Relaxed structures: SnCoGe

Films of SnCoGe with (110) faces were cut to different thicknesses. Each has the bulk's composition, and bare surfaces. The in-plane lattice was held at the bulk's, and all atoms relaxed.

SnCoGe (F-43m), relaxed in r2SCAN:
{"group": "F-43m", "cell": {"a": 5.891}, "sites": [["Co", "4a", 0, 0, 0], ["Ge", "4d", 0.25, 0.25, 0.75], ["Sn", "4c", 0.25, 0.25, 0.25]]}

SnCoGe (F-43m), relaxed in PBEsol:
{"group": "F-43m", "cell": {"a": 5.871}, "sites": [["Co", "4a", 0, 0, 0], ["Ge", "4d", 0.25, 0.25, 0.75], ["Sn", "4c", 0.25, 0.25, 0.25]]}

SnCoGe (F-43m), relaxed in r2SCAN+rVV10:
{"group": "F-43m", "cell": {"a": 5.869}, "sites": [["Co", "4a", 0, 0, 0], ["Ge", "4d", 0.25, 0.25, 0.75], ["Sn", "4c", 0.25, 0.25, 0.25]]}

The (110) surface of SnCoGe (F-43m), 6.2 Å film, relaxed in r2SCAN:
9
Lattice="5.8909 0 0 0 4.1655 0 0 0 17.152" pbc="T T F"
Sn 4.472 0 6.352
Ge 1.556 0 6.591
Co 2.934 2.083 6.607
Co 5.8 0 8.576
Sn 1.372 2.083 8.576
Ge 4.357 2.083 8.576
Co 2.934 2.083 10.545
Ge 1.556 0 10.561
Sn 4.472 0 10.801

The (110) surface of SnCoGe (F-43m), 6.2 Å film, relaxed in PBEsol:
9
Lattice="5.8712 0 0 0 4.1516 0 0 0 17.152" pbc="T T F"
Sn 4.459 0 6.36
Ge 1.561 0 6.591
Co 2.919 2.076 6.614
Co 5.777 0 8.576
Sn 1.362 2.076 8.576
Ge 4.339 2.076 8.576
Co 2.919 2.076 10.538
Ge 1.561 0 10.561
Sn 4.459 0 10.792

The (110) surface of SnCoGe (F-43m), 6.2 Å film, relaxed in r2SCAN+rVV10:
9
Lattice="5.8693 0 0 0 4.1502 0 0 0 17.152" pbc="T T F"
Sn 4.461 0 6.351
Ge 1.547 0 6.592
Co 2.923 2.075 6.607
Co 5.775 0 8.576
Sn 1.369 2.075 8.576
Ge 4.341 2.075 8.576
Co 2.923 2.075 10.545
Ge 1.547 0 10.56
Sn 4.461 0 10.801

The (110) surface of SnCoGe (F-43m), 10.4 Å film, relaxed in r2SCAN:
15
Lattice="5.8909 0 0 0 4.1655 0 0 0 21.3041" pbc="T T F"
Sn 4.542 0 6.307
Ge 1.583 0 6.593
Co 2.975 2.083 6.61
Ge 4.399 2.083 8.523
Co 5.824 0 8.622
Sn 1.407 2.083 8.572
Ge 1.432 0 10.652
Sn 4.31 0 10.652
Co 2.873 2.083 10.652
Co 5.824 0 12.682
Sn 1.407 2.083 12.732
Ge 4.399 2.083 12.781
Ge 1.583 0 14.712
Co 2.975 2.083 14.694
Sn 4.542 0 14.997

The (110) surface of SnCoGe (F-43m), 10.4 Å film, relaxed in PBEsol:
15
Lattice="5.8712 0 0 0 4.1516 0 0 0 21.3041" pbc="T T F"
Sn 4.489 0 6.317
Ge 1.584 0 6.611
Co 2.926 2.076 6.603
Ge 4.375 2.076 8.51
Co 5.813 0 8.57
Sn 1.408 2.076 8.596
Ge 1.452 0 10.652
Sn 4.354 0 10.652
Co 2.911 2.076 10.652
Co 5.813 0 12.734
Sn 1.408 2.076 12.708
Ge 4.375 2.076 12.794
Ge 1.584 0 14.693
Co 2.926 2.076 14.701
Sn 4.489 0 14.987

The (110) surface of SnCoGe (F-43m), 10.4 Å film, relaxed in r2SCAN+rVV10:
15
Lattice="5.8693 0 0 0 4.1502 0 0 0 21.3041" pbc="T T F"
Sn 4.538 0 6.32
Ge 1.579 0 6.595
Co 2.97 2.075 6.619
Ge 4.379 2.075 8.538
Co 5.799 0 8.638
Sn 1.399 2.075 8.574
Ge 1.421 0 10.652
Sn 4.286 0 10.652
Co 2.853 2.075 10.652
Co 5.799 0 12.666
Sn 1.399 2.075 12.73
Ge 4.379 2.075 12.767
Ge 1.579 0 14.709
Co 2.97 2.075 14.685
Sn 4.538 0 14.985

The (110) surface of SnCoGe (F-43m), 14.5 Å film, relaxed in r2SCAN:
21
Lattice="5.8909 0 0 0 4.1655 0 0 0 25.4561" pbc="T T F"
Sn 4.524 0 6.295
Ge 1.594 0 6.62
Co 2.987 2.083 6.58
Ge 4.419 2.083 8.502
Co 5.861 0 8.556
Sn 1.448 2.083 8.58
Sn 4.369 0 10.623
Ge 1.438 0 10.666
Co 2.901 2.083 10.662
Co 5.828 0 12.728
Sn 1.412 2.083 12.728
Ge 4.368 2.083 12.728
Ge 1.438 0 14.79
Sn 4.369 0 14.834
Co 2.901 2.083 14.794
Co 5.861 0 16.901
Sn 1.448 2.083 16.876
Ge 4.419 2.083 16.954
Ge 1.594 0 18.836
Co 2.987 2.083 18.876
Sn 4.524 0 19.161

The (110) surface of SnCoGe (F-43m), 14.5 Å film, relaxed in PBEsol:
21
Lattice="5.8712 0 0 0 4.1516 0 0 0 25.4561" pbc="T T F"
Sn 4.485 0 6.328
Ge 1.591 0 6.634
Co 2.944 2.076 6.601
Ge 4.388 2.076 8.516
Co 5.831 0 8.554
Sn 1.427 2.076 8.605
Sn 4.375 0 10.634
Ge 1.454 0 10.671
Co 2.913 2.076 10.659
Co 5.835 0 12.728
Sn 1.432 2.076 12.728
Ge 4.374 2.076 12.728
Ge 1.454 0 14.785
Sn 4.375 0 14.822
Co 2.913 2.076 14.797
Co 5.831 0 16.902
Sn 1.427 2.076 16.851
Ge 4.388 2.076 16.94
Ge 1.591 0 18.822
Co 2.944 2.076 18.855
Sn 4.485 0 19.128

The (110) surface of SnCoGe (F-43m), 14.5 Å film, relaxed in r2SCAN+rVV10:
21
Lattice="5.8693 0 0 0 4.1502 0 0 0 25.4561" pbc="T T F"
Sn 4.523 0 6.313
Ge 1.589 0 6.631
Co 2.981 2.075 6.594
Ge 4.402 2.075 8.519
Co 5.84 0 8.579
Sn 1.445 2.075 8.59
Sn 4.348 0 10.63
Ge 1.428 0 10.673
Co 2.886 2.075 10.67
Co 5.8 0 12.728
Sn 1.402 2.075 12.728
Ge 4.346 2.075 12.728
Ge 1.428 0 14.783
Sn 4.348 0 14.826
Co 2.886 2.075 14.786
Co 5.84 0 16.877
Sn 1.445 2.075 16.866
Ge 4.402 2.075 16.937
Ge 1.589 0 18.825
Co 2.981 2.075 18.863
Sn 4.523 0 19.143

The (110) surface of SnCoGe (F-43m), 18.7 Å film, relaxed in r2SCAN:
27
Lattice="5.8909 0 0 0 4.1655 0 0 0 29.6082" pbc="T T F"
Sn 4.506 0 6.293
Ge 1.588 0 6.622
Co 2.971 2.083 6.581
Co 5.852 0 8.535
Ge 4.415 2.083 8.495
Sn 1.437 2.083 8.585
Sn 4.385 0 10.621
Co 2.925 2.083 10.64
Ge 1.462 0 10.668
Co 5.868 0 12.702
Sn 1.451 2.083 12.729
Ge 4.396 2.083 12.719
Ge 1.458 0 14.804
Sn 4.408 0 14.804
Co 2.928 2.083 14.804
Co 5.868 0 16.906
Sn 1.451 2.083 16.879
Ge 4.396 2.083 16.889
Ge 1.462 0 18.94
Sn 4.385 0 18.988
Co 2.925 2.083 18.968
Sn 1.437 2.083 21.023
Co 5.852 0 21.073
Ge 4.415 2.083 21.113
Ge 1.588 0 22.986
Co 2.971 2.083 23.027
Sn 4.506 0 23.315

The (110) surface of SnCoGe (F-43m), 18.7 Å film, relaxed in PBEsol:
27
Lattice="5.8712 0 0 0 4.1516 0 0 0 29.6082" pbc="T T F"
Sn 4.462 0 6.319
Ge 1.575 0 6.631
Co 2.922 2.076 6.601
Co 5.815 0 8.528
Ge 4.379 2.076 8.505
Sn 1.414 2.076 8.613
Sn 4.392 0 10.632
Co 2.932 2.076 10.645
Ge 1.468 0 10.674
Co 5.868 0 12.71
Sn 1.466 2.076 12.736
Ge 4.398 2.076 12.723
Ge 1.471 0 14.804
Sn 4.415 0 14.804
Co 2.939 2.076 14.804
Co 5.868 0 16.898
Sn 1.466 2.076 16.872
Ge 4.398 2.076 16.885
Ge 1.468 0 18.934
Sn 4.392 0 18.976
Co 2.932 2.076 18.963
Sn 1.414 2.076 20.996
Co 5.815 0 21.08
Ge 4.379 2.076 21.103
Ge 1.575 0 22.977
Co 2.922 2.076 23.007
Sn 4.462 0 23.289

The (110) surface of SnCoGe (F-43m), 18.7 Å film, relaxed in r2SCAN+rVV10:
27
Lattice="5.8693 0 0 0 4.1502 0 0 0 29.6082" pbc="T T F"
Sn 4.506 0 6.322
Ge 1.584 0 6.641
Co 2.965 2.075 6.603
Ge 4.4 2.075 8.523
Co 5.834 0 8.569
Sn 1.435 2.075 8.604
Sn 4.366 0 10.637
Ge 1.453 0 10.681
Co 2.911 2.075 10.656
Co 5.842 0 12.711
Sn 1.442 2.075 12.737
Ge 4.376 2.075 12.727
Ge 1.448 0 14.804
Sn 4.387 0 14.804
Co 2.912 2.075 14.804
Co 5.842 0 16.897
Sn 1.442 2.075 16.872
Ge 4.376 2.075 16.881
Ge 1.453 0 18.927
Sn 4.366 0 18.971
Co 2.911 2.075 18.952
Co 5.834 0 21.04
Sn 1.435 2.075 21.004
Ge 4.4 2.075 21.086
Ge 1.584 0 22.967
Co 2.965 2.075 23.005
Sn 4.506 0 23.286
